Tetragonal HfPtCo2Ni2 from first principles

This crystal was modelled from HfPtNi4 (F-43m) by making a 2 + 2 superlattice of Ni and Co (001) planes.

How was it computed?
The geometry is from PBEsol (VASP, 450 eV cutoff) under symmetry constraints. Values from the machine-learned potential SevenNet-0 follow a separate relaxation.

Computing times, on virtual CPUs of a shared Intel Xeon server
Method | k-points | One run
PBEsol (VASP) | 7×7×5 | not given
SevenNet-0 | n/a | under 1 s on 1 CPU
PBEsol+DMFT (w2dynamics) | 8×8×6 | 16 min on 8 CPUs
One run is the wall time to compute the 12-atom cell from scratch, at fixed geometry with those k-points, plus any analysis of its bands, orbitals and charges, which differs between methods. DMFT's k-points and times are for primitive cells, which can have fewer atoms, and one run covers its bands and all the iterations of its loop.

The density of states is a broadened average over interpolated bands, and can be 20% or more from the value at the Fermi level itself. The spins were started parallel, and another order may lie lower.

What does the calculation predict?
Formation energy (eV/atom): PBEsol gives −0.442, SevenNet-0 gives −0.477
Spin moment per atom (μB): PBEsol gives 0.48
Volume per atom (Å³): PBEsol gives 12.40, SevenNet-0 gives 12.85
Bulk modulus (GPa): SevenNet-0 gives 190
Density of states within 0.4 eV of E_F (states/eV per atom): PBEsol gives 1.25

It has no band gap in PBEsol, and the states at the Fermi level are mainly Co d and Ni d. Dynamical mean-field theory (PBEsol+DMFT in w2dynamics; U = 7.3 eV and J = 0.88 eV on Co d; U = 8.5 eV and J = 0.93 eV on Ni d) describes the paramagnet at 600 K. Such results depend on U and J. The paramagnet is a Fermi liquid. It has a mass enhancement of 1.9 and no large unscreened d moment.

What is known of its stability?
At 0 K, SevenNet-0 finds no imaginary vibration in a supercell of 48 atoms.

Where are the atoms?
{"space_group": "P-4m2 (No. 115)", "abc_angstrom": [4.707, 4.707, 6.715], "angles": [90, 90, 90], "sites": [["Co", "4j", 0, 0.2497, 0.3783], ["Ni", "4k", 0.2511, 0.5, 0.1245], ["Hf", "1a", 0, 0, 0], ["Hf", "1c", 0.5, 0.5, 0.5], ["Pt", "2g", 0.5, 0, 0.2527]]}